Relaxed structures: ScInO3

Films of ScInO3 with (0001) faces were cut to different thicknesses. Each has the bulk's composition, and bare surfaces. The in-plane lattice was held at the bulk's, and all atoms relaxed.

The (0001) surface of ScInO3 (R-3), 4.8 Å film, relaxed in PBEsol (Quantum ESPRESSO):
10
Lattice="5.4043 0 0 -2.7022 4.6803 0 0 0 17.0718" pbc="T T F"
In 2.702 1.56 6.974
O 0.758 1.56 7.373
O -1.73 3.244 7.373
O 0.972 4.557 7.373
Sc 0 0 8.536
Sc 0 3.12 8.536
O -0.758 1.56 9.699
O 1.73 3.244 9.699
O -0.972 4.557 9.699
In 2.702 1.56 10.097

The (0001) surface of ScInO3 (R-3), 9.6 Å film, relaxed in PBEsol (Quantum ESPRESSO):
20
Lattice="5.4043 0 0 -2.7022 4.6803 0 0 0 21.8619" pbc="T T F"
O 0.724 1.65 7.349
In 2.702 1.56 7.307
O -1.635 3.228 7.349
O 0.911 4.483 7.349
Sc 0 0 8.213
Sc 0 3.12 8.655
O 1.664 0.009 9.651
O 4.564 1.436 9.651
O 1.878 3.235 9.651
In 2.702 1.56 10.688
In 0 0 11.174
O 3.542 0.124 12.21
O 1.038 1.551 12.21
O 3.526 3.006 12.21
Sc 0 3.12 13.207
Sc 2.702 1.56 13.649
O -0.911 1.758 14.513
O 1.635 3.012 14.513
O -0.724 4.59 14.513
In 0 0 14.555

The (0001) surface of ScInO3 (R-3), 14.4 Å film, relaxed in PBEsol (Quantum ESPRESSO):
30
Lattice="5.4043 0 0 -2.7022 4.6803 0 0 0 26.6519" pbc="T T F"
In 2.702 1.56 7.238
O 0.729 1.643 7.352
O -1.644 3.228 7.352
O 0.915 4.49 7.352
Sc 0 0 8.251
Sc 0 3.12 8.654
O -0.808 1.44 9.671
O 1.859 3.261 9.671
O -1.051 4.66 9.671
In 2.702 1.56 10.628
In 0 0 11.251
O 3.489 0.144 12.167
O 1.083 1.586 12.167
O 3.534 2.95 12.167
Sc 0 3.12 12.996
Sc 2.702 1.56 13.656
O -0.832 1.731 14.485
O 1.62 3.094 14.485
O -0.787 4.536 14.485
In 0 0 15.401
In 0 3.12 16.024
O 3.753 0.021 16.981
O 0.843 1.42 16.981
O 3.51 3.24 16.981
Sc 2.702 1.56 17.998
Sc 0 0 18.401
O 1.787 0.191 19.3
O 4.346 1.452 19.3
O 1.974 3.037 19.3
In 0 3.12 19.413

The (0001) surface of ScInO3 (R-3), 19.2 Å film, relaxed in PBEsol (Quantum ESPRESSO):
40
Lattice="5.4043 0 0 -2.7022 4.6803 0 0 0 31.4419" pbc="T T F"
In 2.702 1.56 7.244
O 0.728 1.643 7.356
O -1.643 3.228 7.356
O 0.915 4.489 7.356
Sc 0 0 8.254
Sc 0 3.12 8.659
O -0.809 1.44 9.674
O 1.86 3.259 9.674
O -1.05 4.661 9.674
In 2.702 1.56 10.635
In 0 0 11.252
O 3.493 0.143 12.175
O 1.08 1.584 12.175
O 3.534 2.953 12.175
Sc 0 3.12 13.02
Sc 2.702 1.56 13.652
O -0.843 1.748 14.5
O 1.609 3.076 14.5
O -0.767 4.536 14.5
In 0 0 15.356
In 0 3.12 16.086
O 3.795 0.044 16.942
O 0.843 1.372 16.942
O 3.469 3.264 16.942
Sc 2.702 1.56 17.79
Sc 0 0 18.422
O 1.871 0.167 19.267
O 4.324 1.536 19.267
O 1.911 2.977 19.267
In 0 3.12 20.19
In 2.702 1.56 20.807
O 0.809 1.68 21.768
O -1.652 3.139 21.768
O 0.842 4.541 21.768
Sc 0 0 22.783
Sc 0 3.12 23.188
O -0.728 1.477 24.086
O 1.787 3.311 24.086
O -1.059 4.572 24.086
In 2.702 1.56 24.198
